WZn2Ga (P4/mmm)

This crystal was derived from VZn2Ga (P4/mmm) by replacing V by W.

Method
Structure relaxed by r2SCAN in our DFT code. Relaxed separately: the hybrid HSE06 (our DFT code).

Computing times, on virtual CPUs of a shared AMD EPYC server
Method | k-points | One run
r2SCAN (our DFT code) | 11×11×10 | 32 s on 1 CPU
SCAN (GPAW) | 11×11×10 | not given
HSE06 (our DFT code) | 9×9×8 | 26 s on 4 CPUs
HSE12s+SOC (our DFT code) | 9×9×8 | 90 s on 12 CPUs
RPA@r2SCAN (VASP) | n/a | not given
One run is the wall time to compute the 4-atom cell from scratch, at fixed geometry with those k-points, plus any analysis of its bands, orbitals and charges, which differs between methods. The RPA's time for a cell covers about twenty starts of its program, on the primitive cell and several k-meshes, which count as one run.

The plasma energy is the unscreened one, from the bands' slopes on the Fermi surface, which was sampled on a fine grid of its own, and not on the k-mesh. It is not the plasmon's energy, which is shifted by transitions between bands. Among metals that have been measured, Drude fits to optical data mostly come within 10% of such values for simple and noble metals. They are up to about 40% lower for transition metals and their compounds, and lower still for strongly correlated ones. The mean over directions is a root mean square. Spin-orbit coupling can matter with W: in tests on metals with 5d elements, it lowered the plasma energy by 5% typically and 17% at most. The product ρλ of resistivity and mean free path follows from the Fermi surface alone, which was sampled on a fine grid of its own, and not on the k-mesh. It assumes one mean free path λ for all electrons, and gives neither ρ nor λ by itself. The smaller it is, the less resistivity a thin film's or wire's surfaces add. As a guide to real films it is rough: among metals that have been measured, fits to resistivity against thickness match it for some, and are larger for most, at times tenfold. The mean over directions is a harmonic one, and can be far from the value in any one direction: here the values in the basal plane and along c differ by a factor of up to 1.5. Spin-orbit coupling can matter with W: in tests on W and Pt, it raised ρλ by 10 to 25%. HSE06 tends to make a metal's bands too wide and its moments too large, so a GGA is often nearer to measurement.

Properties
Property | Method and value
Formation energy (eV/atom) | r2SCAN gives 0.180, HSE06 gives 0.212
Volume per atom (Å³) | r2SCAN gives 14.28, HSE06 gives 14.49
Drude plasma energy (mean over directions), in eV | r2SCAN gives 5.22
Resistivity times mean free path, ρλ (mean over directions), in 10⁻¹⁶ Ω m² | r2SCAN gives 12.1

It has no band gap in r2SCAN, and the states at the Fermi level are mainly W d. It has none in HSE06 or HSE12s+SOC either. VdW-DF2 in the program VASP disagrees on the volume per atom, giving 16.08 Å³.

Stability
At 0 K, r2SCAN finds no imaginary vibration at the zone centre, though PBEsol in our DFT code finds an imaginary vibration in a supercell of 256 atoms, which may only come from too few k-points. In r2SCAN it is unstable against its elements. The RPA's numerical error is about 5 meV per atom in a crystal with a clear gap and 15 in one without, or at times three times that, so it doesn't resolve smaller differences. In RPA@r2SCAN (VASP), at the r2SCAN geometry, this crystal's formation energy from the elements is 0.163 eV/atom.

Structure
The crystal is tetragonal (P4/mmm). Its primitive cell in extended XYZ format, in Å:
4
Lattice="3.7818 0 0 0 3.7818 0 0 0 3.9951" pbc="T T T"
W 0 0 0
Zn 0 1.891 1.998
Zn 1.891 0 1.998
Ga 1.891 1.891 0